Tetragonal Ba4CaAg from first principles

The starting structure is a calculated one from the Alexandria database (agm005934356).

Method
The geometry is from r2SCAN (our DFT code, 500 eV cutoff) under symmetry constraints. Single-point runs followed with the hybrid HSE06 (our DFT code). Values from PBEsol (our DFT code) and the machine-learned potential PET-OMAD-S follow a separate relaxation.

Computing times, on virtual CPUs of a shared AMD EPYC server
Method | k-points | One run
r2SCAN (our DFT code) | 10×10×3 | 84 s on 1 CPU
r2SCAN (VASP) | 10×10×3 | not given
PBEsol (our DFT code) | 10×10×3 | 50 s on 1 CPU
r2SCAN+SOC (our DFT code) | 10×10×3 | 84 s on 2 CPUs
HSE06 (our DFT code) | 10×10×3 | 45 s on 12 CPUs
HISS (our DFT code) | 10×10×3 | 57 s on 12 CPUs
PET-OMAD-S | n/a | under 1 s on 1 CPU
One run is the wall time to compute the 6-atom cell from scratch, at fixed geometry with those k-points, plus any analysis of its bands, orbitals and charges, which differs between methods.

HSE06 tends to make a metal's bands too wide and its moments too large, so a GGA is often nearer to measurement. The density of states is a broadened average over interpolated bands, and can be 20% or more from the value at the Fermi level itself.

Structure
The crystal is tetragonal (P4/mmm). Its primitive cell in JSON:
{"lattice_angstrom": [[4.1824, 0.0, 0.0], [0.0, 4.1824, 0.0], [0.0, 0.0, 17.4424]], "species": ["Ca", "Ag", "Ba", "Ba", "Ba", "Ba"], "fractional": [[0.0, 0.0, 0.0], [0.5, 0.5, 0.5], [0.0, 0.0, 0.3896], [0.0, 0.0, 0.6104], [0.5, 0.5, 0.1801], [0.5, 0.5, 0.8199]]}

Properties
Property | r2SCAN | HSE06 | PBEsol | PET-OMAD-S
Formation energy (eV/atom) | −0.060 | n/a | −0.056 | −0.042
Volume per atom (Å³) | 50.85 | n/a | 46.21 | 46.41
Bulk modulus (GPa) | n/a | n/a | 14 | 12
Density of states at E_F (states/eV per atom) | 1.23 | 1.03 | 1.32 | n/a
Shear modulus (GPa) | n/a | n/a | 7 | 7
Debye temperature from elasticity (K) | n/a | n/a | 123 | 123
Highest phonon at Γ (cm⁻¹) | n/a | n/a | 117 | 117

It has no band gap in r2SCAN. It has none in HSE06 or HISS either.

Stability
At 0 K, PBEsol finds no imaginary vibration at the zone centre.